W2CoPt4Cu (P4/mmm)

The starting structure is that of FePt2Ni (P4/mmm), with Ni replaced by equal parts of Co and Cu and Fe replaced by W in one ordered arrangement.

How was it computed?
The geometry is from r2SCAN (VASP, 500 eV cutoff) under symmetry constraints. Single-point runs followed with TM (VASP). Values from PBEsol (VASP) and the machine-learned potential SevenNet-0 follow a separate relaxation.

Computing times, on virtual CPUs of a shared Intel Xeon server
Method | k-points | One run
r2SCAN (VASP) | 10×10×5 | not given
r2SCAN (GPAW) | 10×10×5 | 14 min on 8 CPUs
PBEsol (VASP) | 10×10×5 | not given
TM (VASP) | 10×10×5 | not given
SevenNet-0 | n/a | under 1 s on 1 CPU
PBEsol+DMFT (w2dynamics) | 10×10×6 | not given
One run is the wall time to compute the 8-atom cell from scratch, at fixed geometry with those k-points, plus any analysis of its bands, orbitals and charges, which differs between methods. DMFT's k-points and times are for primitive cells, which can have fewer atoms, and one run covers its bands and all the iterations of its loop.

A machine-learned potential finds that this structure, once disturbed, distorts and gains at least 46 meV per atom. r2SCAN tends to overstate a metal's moments. TM is Tao and Mo's meta-GGA, which comes from an expansion of the density matrix. The density of states is a broadened average over interpolated bands, and can be 20% or more from the value at the Fermi level itself. The spins were started parallel, and another order may lie lower.

Where are the atoms?
The crystal is tetragonal, P4/mmm (No. 123), with a = 3.847 Å, c = 7.829 Å. Its sites are Co 1c (1/2, 1/2, 0); Cu 1d (1/2, 1/2, 1/2); W 1a (0, 0, 0), 1b (0, 0, 1/2); Pt 4i (0, 1/2, 0.247).

What does the calculation predict?
Formation energy (eV/atom): r2SCAN gives 0.041, PBEsol gives 0.027, SevenNet-0 gives −0.183
Spin moment per atom (μB): r2SCAN gives 0.44, PBEsol gives 0.26, TM gives 0.36
Volume per atom (Å³): r2SCAN gives 14.49, PBEsol gives 14.16, SevenNet-0 gives 14.75
Bulk modulus (GPa): SevenNet-0 gives 261
Density of states at E_F (states/eV per atom): r2SCAN gives 0.92, PBEsol gives 1.20, TM gives 1.05

It has no band gap in r2SCAN, and the states at the Fermi level are mainly W d and Pt d. Dynamical mean-field theory (PBEsol+DMFT in w2dynamics; U = 7.3 eV and J = 0.88 eV on Co d; U = 9.4 eV and J = 0.98 eV on Cu d) describes the paramagnet at 600 K. Such results depend on U and J. The paramagnet is a Fermi liquid. It has a mass enhancement of 1.3 and no large unscreened d moment.

What is known of its stability?
At 0 K, SevenNet-0 finds it unstable, with imaginary vibration in a supercell of 32 atoms (down to 43i cm⁻¹). In r2SCAN it is unstable against its elements.